Monoclinic Bi3SbO2Te4 from first principles

Bi3SbO2Te4 was derived from Bi2OSe2 (Cmc21) by replacing 25% of the Bi by Sb in an ordered pattern, then replacing Se by Te.

Method
Structure relaxed by r2SCAN in our DFT code. Also run on that structure: G0W0@r2SCAN (VASP). Relaxed separately: PBEsol (our DFT code).

Computing times, on virtual CPUs of a shared AMD EPYC server
Method | k-points | One run
r2SCAN (our DFT code) | 6×3×6 | 3.1 min on 1 CPU
PBEsol (our DFT code) | 6×3×6 | 98 s on 1 CPU
r2SCAN+D3(BJ)-ATM (our DFT code) | 6×3×6 | 96 s on 1 CPU
HSE06 (our DFT code) | 3×2×3 | 1.9 min on 1 CPU
HISS+SOC (our DFT code) | 3×2×3 | 7.6 min on 4 CPUs
G0W0@r2SCAN (VASP) | 4×2×4 | not given
evGW@r2SCAN (VASP) | 3×2×3 | not given
One run is the wall time to compute the 10-atom cell from scratch, at fixed geometry with those k-points, plus any analysis of its bands, orbitals and charges, which differs between methods.

The G0W0@r2SCAN k-mesh misses a band edge, which was reached by a step of 0.14 eV along the r2SCAN bands. Spin-orbit coupling is left out of the properties listed below, though the crystal holds Bi, Sb and Te.

Structure
The crystal is monoclinic (Cm). Its primitive cell in fractional coordinates:
a, b, c = 4.204, 8.532, 8.545 Å; α, β, γ = 89.38°, 75.76°, 90°
O 0.1049 0.2488 0.7902
O 0.8887 0.7547 0.2226
Te 0.28 0.0163 0.4399
Te 0.7171 0.5147 0.5658
Te 0.4498 0.3713 0.1005
Te 0.5524 0.8655 0.8951
Sb 0.0641 0.4662 0.8718
Bi 0.941 0.983 0.1179
Bi 0.3356 0.6673 0.3288
Bi 0.6664 0.163 0.6673

Stability
At 0 K, r2SCAN finds a vibration that is very soft or unstable, though PBEsol finds no imaginary vibration at the zone centre.

Properties
Property | Method and value
Band gap (eV) | r2SCAN gives 0.85, G0W0@r2SCAN gives 1.09, PBEsol gives 0.47
Formation energy (eV/atom) | r2SCAN gives −0.486, PBEsol gives −0.450
Volume per atom (Å³) | r2SCAN gives 29.71, PBEsol gives 27.98
Bulk modulus (GPa) | PBEsol gives 35

In r2SCAN the gap is indirect; the valence edge is mainly Te p; the conduction edge is mainly Bi p. evGW@r2SCAN tends to overestimate gaps. The self-consistent evGW@r2SCAN in the program VASP gives a band gap of 1.10 eV.